Relaxed structures: Ga4Al2N3P3

The amount of C in Ga4Al2N3P3 was varied, by putting it in place of one N atom (site 2 of 3) in cells of 36 and 24 atoms. In each cell the atoms and the lattice relaxed.

Ga4Al2N3P3 (Cm), relaxed in revTPSS (VASP):
{"group": "Cm", "cell": {"a": 12.994, "b": 3.526, "c": 8.324, "beta": 105.73}, "sites": [["Al", "2a", 0.201, 0, 0.4282], ["Al", "2a", 0.2816, 0, 0.1096], ["Ga", "2a", 0.0647, 0.5, 0.1323], ["Ga", "2a", 0.1087, 0.5, 0.6784], ["Ga", "2a", 0.3849, 0.5, 0.7864], ["Ga", "2a", 0.4561, 0.5, 0.3698], ["N", "2a", 0.0954, 0, 0.5447], ["N", "2a", 0.1521, 0, 0.1956], ["N", "2a", 0.4376, 0, 0.2377], ["P", "2a", 0.2559, 0.5, 0.9212], ["P", "2a", 0.317, 0.5, 0.4998], ["P", "2a", 0.495, 0, 0.8464]]}

C substituting for N (site 2 of 3) in Ga4Al2N3P3 (Cm), 11.1% C, relaxed in PBEsol (VASP):
36
Lattice="8.4274 0 -0.024 1.757 -5.1665 6.2722 -1.757 -5.1665 -6.2722" pbc="T T T"
N 2.425 -5.166 -5.11
N 5.527 -5.166 -4.386
Al 3.757 -5.166 -3.766
P -0.135 -6.884 -3.107
P -0.135 -3.449 -3.107
Al 6.724 -5.166 -2.784
P 3.523 -6.898 -2.261
P 3.523 -3.435 -2.261
Ga 1.383 -6.866 -1.456
Ga 1.383 -3.467 -1.456
N 6.207 -8.624 -0.806
C 6.23 -5.166 -0.801
N 6.207 -1.709 -0.806
Ga 5.174 -6.855 -0.575
Ga 5.174 -3.478 -0.575
P 1.251 -8.609 -0.039
P 1.266 -5.166 0.008
P 1.251 -1.724 -0.039
Ga 7.523 -8.609 0.791
Ga 7.51 -5.166 0.771
Ga 7.523 -1.724 0.791
N 4.182 -6.908 1.172
N 4.182 -3.425 1.172
Ga 3.111 -8.601 1.332
Ga 3.141 -5.166 1.322
Ga 3.111 -1.732 1.332
N 7.313 -6.912 1.94
N 7.313 -3.421 1.94
Al 5.527 -6.9 2.491
Al 5.527 -3.433 2.491
P 1.606 -5.166 3.176
Al 8.486 -6.901 3.532
Al 8.486 -3.432 3.532
P 5.302 -5.166 3.996
Ga 3.152 -5.166 4.804
Ga 6.919 -5.166 5.703

C substituting for N (site 2 of 3) in Ga4Al2N3P3 (Cm), 16.7% C, relaxed in PBEsol (VASP):
24
Lattice="1.7598 1.7088 6.2856 0 6.8344 0.0003 -8.4743 -3.4172 0.0335" pbc="T T T"
P -7.215 1.708 0.051
Ga -0.913 1.707 0.822
Ga -0.933 5.13 0.789
N -4.26 0.014 1.201
N -4.272 3.404 1.192
Ga -5.325 -1.7 1.344
Ga -5.326 1.702 1.36
N -1.14 0.018 1.952
N -1.133 3.4 1.978
Al -2.92 0.005 2.53
Al -2.927 3.413 2.51
P -6.824 -1.699 3.19
P -6.843 1.701 3.198
Al 0.051 6.841 3.526
Al 0.039 3.412 3.575
P -3.184 1.724 4.068
P -3.174 5.111 4.055
Ga -5.332 1.728 4.857
Ga -5.319 5.102 4.855
N -0.472 3.417 5.503
C -0.447 6.835 5.5
Ga -1.504 1.681 5.739
Ga -1.505 5.154 5.731
P -5.46 -0.003 6.288

C substituting for N (site 2 of 3) in Ga4Al2N3P3 (Cm), 16.7% C, relaxed in revTPSS (VASP):
24
Lattice="1.765 1.7193 6.2889 0 6.8756 0.0005 -8.4822 -3.4378 0.0286" pbc="T T T"
P -7.218 1.716 0.046
Ga -0.916 1.719 0.819
Ga -0.935 5.161 0.788
N -4.259 0.015 1.207
N -4.272 3.425 1.198
Ga -5.327 -1.708 1.346
Ga -5.327 1.712 1.362
N -1.141 0.019 1.957
N -1.134 3.419 1.983
Al -2.92 0.006 2.535
Al -2.928 3.432 2.514
P -6.838 -1.708 3.191
P -6.861 1.71 3.196
Al 0.054 6.884 3.522
Al 0.038 3.431 3.575
P -3.171 5.141 4.049
P -3.185 1.734 4.064
Ga -5.342 1.738 4.853
Ga -5.321 5.131 4.852
N -0.466 3.438 5.498
C -0.438 6.877 5.493
Ga -1.498 1.689 5.739
Ga -1.5 5.19 5.731
P -5.46 -0.004 6.286
